Tetragonal CoNiCu from first principles

The starting structure is that of Cu (Fm-3m), with 1/3 of the Cu replaced by Co and 1/3 of the Cu replaced by Ni in one ordered arrangement.

Structure relaxed by PBEsol in our DFT code. Also run on that structure: the hybrid HSE06 (our DFT code) and SCAN+rVV10 (VASP). Relaxed separately: the machine-learned potential MACE-MPA-0.

Computing times, on virtual CPUs of a shared AMD EPYC server
Method | k-points | One run
PBEsol (our DFT code) | 15×15×4 | 2.1 min on 1 CPU
SCAN+rVV10 (VASP) | 15×15×4 | not given
r2SCAN (our DFT code) | 15×15×4 | 77 s on 2 CPUs
HSE06 (our DFT code) | 14×14×4 | 53 s on 16 CPUs
HISS (our DFT code) | 14×14×4 | 71 s on 16 CPUs
MACE-MPA-0 | n/a | under 1 s on 1 CPU
PBEsol+DMFT (w2dynamics) | 14×14×4 | not given
One run is the wall time to compute the 6-atom cell from scratch, at fixed geometry with those k-points, plus any analysis of its bands, orbitals and charges, which differs between methods. DMFT's k-points and times are for primitive cells, which can have fewer atoms, and one run covers its bands and all the iterations of its loop.

HSE06 tends to make a metal's bands too wide and its moments too large, so a GGA is often nearer to measurement. SCAN+rVV10 is the meta-GGA SCAN with nonlocal correlation for dispersion forces. The density of states is a broadened average over interpolated bands, and can be 20% or more from the value at the Fermi level itself. The spins were started parallel, and another order may lie lower.

The crystal is tetragonal (P4mm). Its primitive cell in POSCAR format:
CoNiCu
1.0
2.4481 0 0
0 2.4481 0
0 0 10.7234
Co Ni Cu
2 2 2
Direct
0.5 0.5 0.1742
0.5 0.5 0.8324
0 0 0.333
0.5 0.5 0.4951
0 0 0.0027
0 0 0.6626

At 0 K, PBEsol finds no imaginary vibration at the zone centre. In PBEsol it is unstable against its elements.

Formation energy (eV/atom): PBEsol gives 0.095, MACE-MPA-0 gives 0.094
Spin moment per atom (μB): PBEsol gives 0.73, HSE06 gives 0.83, SCAN+rVV10 gives 0.80
Volume per atom (Å³): PBEsol gives 10.71, MACE-MPA-0 gives 11.29
Bulk modulus (GPa): PBEsol gives 209, MACE-MPA-0 gives 183
Density of states at E_F (states/eV per atom): PBEsol gives 1.07, HSE06 gives 0.30, SCAN+rVV10 gives 0.77
Shear modulus (GPa): PBEsol gives 89, MACE-MPA-0 gives 82

It has no band gap in PBEsol, and the states at the Fermi level are mainly Co d and Ni d. It has none in HSE06 or HISS either. r2SCAN in our DFT code disagrees on the shear modulus, giving 49 GPa. Dynamical mean-field theory (PBEsol+DMFT in w2dynamics; U = 7.3 eV and J = 0.88 eV on Co d; U = 8.5 eV and J = 0.93 eV on Ni d) describes the paramagnet at 600 K. Such results depend on U and J. The paramagnet is a metal whose quasiparticles are damped, so its mass enhancement is rough. It has a mass enhancement of 2.8 and unscreened d moments of up to 1.2 μB.